Relaxed structures: Ga2BN3

One point defect at a time was put into Ga2BN3: Ga-on-B antisite; N vacancy (next to 1 B); Ga-on-N antisite (next to 1 B). The perfect cell has 30 atoms. Its lattice was held, and the atoms relaxed.

Ga2BN3 (Imm2), relaxed in r2SCAN (VASP):
{"group": "Imm2", "cell": {"a": 2.959, "b": 8.888, "c": 4.275}, "sites": [["B", "2a", 0, 0, 0.0157], ["Ga", "4d", 0, 0.3382, 0], ["N", "2b", 0, 0.5, 0.3048], ["N", "4d", 0, 0.1461, 0.2148]]}

Ga2BN3 (Imm2), relaxed in PBEsol (VASP):
{"group": "Imm2", "cell": {"a": 2.945, "b": 8.874, "c": 4.266}, "sites": [["B", "2b", 0, 0.5, 0.0139], ["Ga", "4d", 0, 0.1618, 0.0004], ["N", "2a", 0, 0, 0.3062], ["N", "4d", 0, 0.3541, 0.2144]]}

A neutral Ga-on-B antisite in Ga2BN3 (Imm2), 30-atom cell, relaxed in r2SCAN (VASP):
30
Lattice="-4.4382 -4.4442 -2.1375 4.4382 -4.4442 2.1375 -5.9176 0 4.2751" pbc="T T T"
Ga -2.91 -5.899 0.032
Ga -0.004 -5.821 0.008
Ga -0.004 -3.067 0.008
Ga -2.91 -2.989 0.032
N -2.92 -7.595 0.922
N -2.92 -1.294 0.922
N 0.013 -7.383 1.057
N 0.013 -1.505 1.057
N -8.632 -4.444 1.185
N -5.866 -4.444 1.309
N -2.946 -4.444 1.314
N -0.056 -4.444 1.35
Ga -4.408 -7.429 2.084
Ga -4.408 -1.46 2.084
Ga -1.49 -7.427 2.187
B -7.334 -4.444 2.166
B -4.448 -4.444 2.182
B -1.503 -4.444 2.221
B 1.435 -4.444 2.183
Ga -1.49 -1.462 2.187
N -4.466 -5.75 3.027
N -7.385 -5.733 3.047
N -7.385 -3.155 3.047
N -4.466 -3.138 3.027
N -1.509 -5.722 3.106
N -1.509 -3.166 3.106
Ga -3.019 -5.914 4.248
Ga -3.019 -2.975 4.248
N -3.215 -4.444 5.466
Ga -1.481 -4.444 6.379

A neutral Ga-on-B antisite in Ga2BN3 (Imm2), 30-atom cell, relaxed in PBEsol (VASP):
30
Lattice="-4.4182 -4.4369 -2.1331 4.4182 -4.4369 2.1331 -5.891 0 4.2663" pbc="T T T"
Ga -2.895 -5.889 0.034
Ga -0.002 -5.811 0.009
Ga -0.002 -3.062 0.009
Ga -2.895 -2.985 0.034
N -2.907 -7.583 0.917
N -2.907 -1.291 0.917
N 0.012 -7.371 1.055
N 0.012 -1.502 1.055
N -8.587 -4.437 1.184
N -5.838 -4.437 1.311
N -2.934 -4.437 1.317
N -0.058 -4.437 1.353
Ga -4.389 -7.416 2.082
Ga -4.389 -1.458 2.082
Ga -1.486 -7.414 2.185
B -7.294 -4.437 2.156
B -4.421 -4.437 2.171
B -1.498 -4.437 2.211
B 1.42 -4.437 2.174
Ga -1.486 -1.459 2.185
N -7.351 -5.721 3.04
N -4.445 -5.739 3.019
N -7.351 -3.152 3.04
N -4.445 -3.134 3.019
N -1.503 -5.711 3.099
N -1.503 -3.162 3.099
Ga -3.006 -5.905 4.242
Ga -3.006 -2.968 4.242
N -3.207 -4.437 5.456
Ga -1.475 -4.437 6.364

A neutral N vacancy (next to 1 B) in Ga2BN3 (Imm2), 30-atom cell, spin-polarized, relaxed in r2SCAN (VASP) (doubtful: the result may have an error that comes from the set-up or the analysis):
29
Lattice="-4.4382 -4.4442 -2.1375 4.4382 -4.4442 2.1375 -5.9176 0 4.2751" pbc="T T T"
B -4.422 -4.454 -2.049
Ga -3.019 -3.037 0.014
Ga -2.947 -5.953 0.085
N -2.916 -1.282 0.896
N 0.017 -1.291 0.95
N -0.099 -7.597 0.961
N 0.364 -4.45 1.195
N -8.896 -4.433 1.34
N -5.924 -4.424 1.33
N -2.985 -4.395 1.36
B 1.603 -4.747 1.899
Ga -4.239 -7.438 2.1
Ga -1.741 -7.428 2.076
Ga -4.444 -1.367 2.095
B -7.411 -4.44 2.227
B -4.509 -4.409 2.217
Ga -1.45 -1.413 2.161
B -1.806 -4.407 2.359
N -4.458 -5.726 3.045
N -1.509 -5.693 3.04
N -4.42 -3.077 3.022
N -7.401 -5.721 3.082
N -7.408 -3.151 3.112
N -1.43 -3.144 3.072
Ga -5.92 -5.909 4.27
Ga -2.981 -5.937 4.253
Ga -5.859 -2.986 4.29
Ga -2.96 -2.966 4.297
N -2.908 -4.46 5.58

A neutral N vacancy (next to 1 B) in Ga2BN3 (Imm2), 30-atom cell, spin-polarized, relaxed in PBEsol (VASP) (doubtful: the result may have an error that comes from the set-up or the analysis):
29
Lattice="-4.4182 -4.4369 -2.1331 4.4182 -4.4369 2.1331 -5.891 0 4.2663" pbc="T T T"
B -4.392 -4.439 -2.038
Ga -3.003 -3.037 0.006
Ga -2.935 -5.938 0.068
N -0.106 -7.582 0.943
N -2.937 -1.273 0.913
N 0.003 -1.284 0.925
N -8.873 -4.42 1.341
N -5.888 -4.42 1.328
N -2.919 -4.398 1.338
N 0.091 -4.443 1.3
B 1.481 -4.713 1.946
Ga -4.2 -7.409 2.107
Ga -1.71 -7.415 2.099
Ga -4.427 -1.396 2.138
B -7.373 -4.428 2.209
B -4.429 -4.408 2.205
B -1.485 -4.418 2.231
Ga -1.441 -1.411 2.159
N -7.374 -5.72 3.047
N -4.394 -3.103 3.044
N -4.431 -5.7 3.056
N -1.462 -5.702 3.056
N -7.38 -3.133 3.081
N -1.372 -3.131 3.075
Ga -5.912 -5.908 4.236
Ga -2.948 -5.897 4.236
Ga -5.864 -2.98 4.273
Ga -2.911 -2.983 4.26
N -3.026 -4.438 5.565

A neutral Ga-on-N antisite (next to 1 B) in Ga2BN3 (Imm2), 30-atom cell, relaxed in r2SCAN (VASP) (doubtful: the result may have an error that comes from the set-up or the analysis):
30
Lattice="-4.4382 -4.4442 -2.1375 4.4382 -4.4442 2.1375 -5.9176 0 4.2751" pbc="T T T"
Ga -2.946 -5.738 -0.115
Ga -2.944 -3.098 0.022
Ga 0.025 -3.035 0.15
N -3.15 -1.472 0.93
N -0.037 -1.219 0.869
N 0.052 -7.584 0.957
N -0.352 -4.657 1.268
N -8.767 -4.376 1.332
N -5.835 -4.4 1.361
N -3.025 -4.448 1.384
Ga -4.261 -7.459 2.088
Ga -1.504 -1.319 2.086
B -4.44 -4.455 2.246
B -1.637 -4.462 2.208
B -10.247 -4.378 2.162
B -7.302 -4.355 2.192
Ga -1.467 -7.346 2.299
B 0.702 -4.831 2.291
Ga -4.52 -1.456 2.316
Ga 1.942 -3.414 2.444
N -7.353 -5.634 2.955
N -1.387 -3.063 2.969
N -4.421 -5.756 3.104
N -7.342 -3.096 3.132
N -1.525 -5.667 3.205
N -4.432 -3.181 3.173
Ga -5.971 -5.985 4.194
Ga -2.84 -2.899 4.2
Ga -2.997 -5.819 4.399
N -2.617 -4.282 5.512

A neutral Ga-on-N antisite (next to 1 B) in Ga2BN3 (Imm2), 30-atom cell, relaxed in PBEsol (VASP) (doubtful: the result may have an error that comes from the set-up or the analysis):
30
Lattice="-4.4182 -4.4369 -2.1331 4.4182 -4.4369 2.1331 -5.891 0 4.2663" pbc="T T T"
Ga -2.933 -5.728 -0.1
Ga -2.929 -3.095 0.026
Ga 0.028 -3.031 0.157
N -3.133 -1.472 0.93
N -0.032 -1.216 0.869
N 0.052 -7.574 0.955
N -0.366 -4.647 1.264
N -8.723 -4.366 1.338
N -5.816 -4.389 1.361
N -3.022 -4.44 1.388
Ga -4.234 -7.449 2.071
Ga -1.498 -1.31 2.08
B -10.181 -4.373 2.153
B -4.425 -4.447 2.237
B -1.636 -4.449 2.201
B -7.271 -4.344 2.182
Ga -1.461 -7.328 2.293
B 0.679 -4.822 2.302
Ga -4.499 -1.453 2.319
Ga 1.948 -3.424 2.417
N -7.325 -5.625 2.95
N -1.38 -3.056 2.955
N -4.404 -5.747 3.094
N -7.308 -3.092 3.125
N -1.516 -5.653 3.197
N -4.413 -3.178 3.166
Ga -5.947 -5.976 4.187
Ga -2.824 -2.893 4.191
Ga -2.988 -5.812 4.39
N -2.59 -4.282 5.495
